Relaxed structures: Co5Pd4Ni3

One point defect at a time was put into Co5Pd4Ni3: Co vacancy (next to 6 Co, 5 Ni and 1 Pd); Ni vacancy (site 1 of 3); Co-on-Pd antisite (next to 4 Co, 2 Ni and 6 Pd). The perfect cell has 36 atoms. Its lattice was held, and the atoms relaxed.

Co5Pd4Ni3 (Cm), spin-polarized, relaxed in PBEsol:
{"group": "Cm", "cell": {"a": 13.265, "b": 2.598, "c": 9.494, "beta": 118.27}, "sites": [["Co", "2a", 0.0088, 0, 0.0008], ["Co", "2a", 0.1365, 0, 0.7536], ["Co", "2a", 0.165, 0.5, 0.999], ["Co", "2a", 0.336, 0.5, 0.4831], ["Co", "2a", 0.4959, 0, 0.4968], ["Ni", "2a", 0.1997, 0, 0.2432], ["Ni", "2a", 0.3258, 0, 0.0132], ["Ni", "2a", 0.3588, 0.5, 0.25], ["Pd", "2a", 0.0262, 0.5, 0.24], ["Pd", "2a", 0.1719, 0, 0.5035], ["Pd", "2a", 0.3051, 0.5, 0.7733], ["Pd", "2a", 0.4701, 0, 0.7435]]}

A neutral Co vacancy (next to 6 Co, 5 Ni and 1 Pd) in Co5Pd4Ni3 (Cm), 36-atom cell, spin-polarized, relaxed in PBEsol:
35
Lattice="6.6325 -3.8967 -0.0299 6.6325 3.8967 -0.0299 2.1733 3.8967 8.3516" pbc="T T T"
Co 6.774 -1.331 -0.014
Co 0.077 0 0.005
Co 6.774 1.331 -0.014
Ni 10.813 -1.283 0.062
Ni 4.277 0 0.093
Ni 10.813 1.283 0.062
Pd 12.527 1.301 1.949
Ni 8.224 -1.301 1.975
Pd 5.941 0 1.969
Ni 8.224 1.301 1.975
Pd 5.895 2.596 1.978
Ni 10.277 2.605 2.04
Ni 8.181 3.897 2.004
Ni 10.286 0 2.066
Ni 3.644 1.292 2.069
Co 8.935 0 3.986
Co 2.309 1.291 4.036
Co 8.942 2.606 4.007
Co 10.998 1.309 4.106
Co 4.366 2.587 4.136
Co 10.999 3.897 4.109
Pd 6.685 -1.301 4.177
Pd 6.685 1.301 4.177
Pd 6.667 3.897 4.185
Co 5.081 1.322 6.234
Pd 9.55 1.298 6.173
Pd 2.917 2.599 6.203
Co 11.713 2.574 6.205
Pd 9.598 3.897 6.236
Co 5.089 3.897 6.274
Pd 7.205 0 6.448
Pd 7.244 2.597 6.448
Pd 7.244 5.197 6.448
Co 4.364 2.645 8.33
Co 4.364 5.149 8.33

A neutral Ni vacancy (site 1 of 3) in Co5Pd4Ni3 (Cm), 36-atom cell, spin-polarized, relaxed in PBEsol:
35
Lattice="6.6325 -3.8967 -0.0299 6.6325 3.8967 -0.0299 2.1733 3.8967 8.3516" pbc="T T T"
Co 6.751 -1.297 -0.019
Co 0.135 0 0.012
Co 6.751 1.297 -0.019
Ni 10.897 -1.308 0.079
Ni 4.24 0 0.093
Ni 10.897 1.308 0.079
Pd 12.576 1.292 1.944
Ni 8.194 -1.284 1.997
Pd 5.889 0 1.98
Ni 10.287 0 2.049
Ni 8.194 1.284 1.997
Pd 5.944 2.605 1.974
Ni 10.243 2.62 2.045
Ni 3.61 1.276 2.075
Co 8.937 0 3.995
Co 2.294 1.311 4.019
Co 8.927 2.586 3.989
Co 11.004 1.297 4.089
Co 4.371 2.6 4.119
Co 10.981 3.897 4.09
Pd 6.665 -1.3 4.181
Pd 6.665 1.3 4.181
Pd 6.696 3.897 4.166
Pd 9.554 1.301 6.162
Pd 2.921 2.595 6.192
Pd 9.552 3.897 6.167
Co 5.082 1.3 6.303
Co 11.715 2.597 6.273
Co 5.085 3.897 6.268
Pd 7.232 2.598 6.435
Pd 7.232 5.195 6.435
Pd 7.236 0 6.451
Co 10.995 1.306 8.304
Co 11.007 3.897 8.308
Co 10.995 6.487 8.304

A neutral Co-on-Pd antisite (next to 4 Co, 2 Ni and 6 Pd) in Co5Pd4Ni3 (Cm), 36-atom cell, spin-polarized, relaxed in PBEsol:
36
Lattice="6.6325 -3.8967 -0.0299 6.6325 3.8967 -0.0299 2.1733 3.8967 8.3516" pbc="T T T"
Co 6.746 -1.309 -0.015
Ni 10.928 -1.238 0.021
Co 8.819 0 -0.039
Ni 10.928 1.238 0.021
Co 6.746 1.309 -0.015
Ni 4.264 0 0.085
Ni 8.195 -1.302 2.003
Pd 5.91 0 1.998
Ni 10.281 0 2.044
Ni 8.195 1.302 2.003
Pd 12.542 1.299 1.964
Pd 5.909 2.597 1.994
Ni 10.28 2.592 2.028
Ni 8.191 3.897 1.974
Ni 3.647 1.305 2.058
Co 8.946 0 3.997
Co 2.313 1.294 4.019
Co 8.946 2.603 3.989
Co 11.006 1.307 4.118
Co 4.373 2.59 4.148
Co 11.005 3.897 4.118
Pd 6.695 -1.285 4.22
Pd 6.695 1.285 4.22
Pd 6.679 3.897 4.195
Pd 9.523 1.29 6.169
Pd 2.89 2.607 6.199
Pd 9.54 3.897 6.18
Co 5.105 1.252 6.287
Co 11.737 2.645 6.257
Co 5.078 3.897 6.281
Co 7.21 0 6.418
Pd 7.227 2.567 6.446
Pd 7.227 5.226 6.446
Co 8.802 0 8.275
Co 11.001 1.309 8.287
Co 11.001 6.484 8.287
